Crystal record: Hf2ZrCN2 (I4mm)

The starting structure is that of HfN (Fm-3m), with 1/3 of the Hf replaced by Zr and 1/3 of the N replaced by C in one ordered arrangement.

We optimised the atoms and lattice with plane-wave PBEsol in VASP, keeping the symmetry. For comparison we relaxed it with the machine-learned potential SevenNet-0.

Computing times, on virtual CPUs of a shared server
Method | k-points | One run
PBEsol (VASP) | 11×11×11 | 2.5 min on 1 CPU
SevenNet-0 | n/a | under 1 s on 1 CPU
One run is the wall time to compute the 6-atom cell from scratch, at fixed geometry with those k-points, plus any analysis of its bands, orbitals and charges, which differs between methods.

The density of states is a broadened average over interpolated bands, and can be 20% or more from the value at the Fermi level itself. The formation energy's elemental references include diamond-cubic C.

The crystal is tetragonal, I4mm (No. 107), with a = 3.212 Å, c = 13.714 Å. Its sites are C 2a (0, 0, 0.8352); N 2a (0, 0, 0.1647), 2a (0, 0, 0.5002); Zr 2a (0, 0, 0.6693); Hf 2a (0, 0, 0.9977), 2a (0, 0, 0.3330).

Property | PBEsol | SevenNet-0
Formation energy (eV/atom) | −1.698 | −1.536
Volume per atom (Å³) | 11.79 | 12.18
Bulk modulus (GPa) | n/a | 239
Density of states at E_F (states/eV per atom) | 0.24 | n/a

It has no band gap in PBEsol, and the states at the Fermi level are mainly Hf d and Zr d.

At 0 K, SevenNet-0 finds no imaginary vibration in a supercell of 24 atoms.